Crystal record: SrFe4Pb2 (I4/mcm)

The starting structure is that of SrNi4Sn2 (I4/mcm), with Ni replaced by Fe, and Sn replaced by Pb.

Method
VASP relaxed the atoms and the lattice in PBE, with PBE PAW potentials (Fe_pv, Sr_sv, Pb_d), a 520 eV cutoff, Gaussian smearing of 0.1 eV and 5×5×5 k-points along the computed cell's own vectors. The spins are collinear and spin–orbit coupling is left out, so no moment has an orbital part. An atom's moment is the part within a sphere round it, so the atoms' moments needn't add up to the cell's. In a test, such moments on V to Ni lay typically 0.2 to 0.4 μB from measured ordered moments. In a test, a search of spin orders like the one below ended with antiparallel spins for three in four known antiferromagnets, and with parallel ones for seven in eight ferromagnets.

Computing times, on virtual CPUs of a shared server
Method | k-points | Work | Runs | Total CPU time
PBE (VASP) | 5×5×5 | 1 cell of 14 atoms, relaxed | 6 | 6.5 h
A total includes any relaxation, mostly from another method's geometry, and further runs for band edges, spin states, other properties or references, whose cells and meshes can differ.

The PBE formation energy is against the pure elements, each relaxed by the same method, and has no fitted corrections. In a test on known compounds, such values lay typically 0.05 eV per atom from measured enthalpies, and over 0.18 in one case of ten.

Results
Net spin moment of the 14-atom cell: PBE gives 19.35 μB
Formation energy: PBE gives 0.211 eV/atom
Volume: PBE gives 20.08 Å³ per atom

In PBE the state given has parallel spins, and no gap or one of under 0.1 eV. Its spins started with sizes of 3 μB on Fe. The crystal was first relaxed from a start with parallel spins, and two other patterns of signs were then tried at that geometry. The first state is the one given. The nearest other had antiparallel spins that cancel, and lay 21 meV per atom of Fe above it. An order that wasn't tried may lie lower. The relaxation kept the symmetry of the atoms and their starting spins. Any distortions of under 0.02 Å were then averaged out.

As the formation energy is positive, the crystal is unstable against its elements in this method.

Structure
The crystal is tetragonal (I4/mcm). Its 14-atom cell in POSCAR format:
SrFe4Pb2
1.0
-4.2011 4.2011 3.9824
4.2011 -4.2011 3.9824
4.2011 4.2011 -3.9824
Fe Sr Pb
8 2 4
Direct
0.9542 0.223 0.5
0.223 0.723 0.2688
0.4542 0.9542 0.7312
0.723 0.4542 0.5
0.277 0.5458 0.5
0.777 0.277 0.7312
0.0458 0.777 0.5
0.5458 0.0458 0.2688
0.25 0.25 0
0.75 0.75 0
0.6797 0.8203 0.5
0.1797 0.6797 0.8593
0.8203 0.3203 0.1407
0.3203 0.1797 0.5

Spin moments in μB, in the same order of atoms:
PBE: 2.47 2.47 2.47 2.47 2.47 2.47 2.47 2.47 −0.02 −0.02 −0.08 −0.08 −0.08 −0.08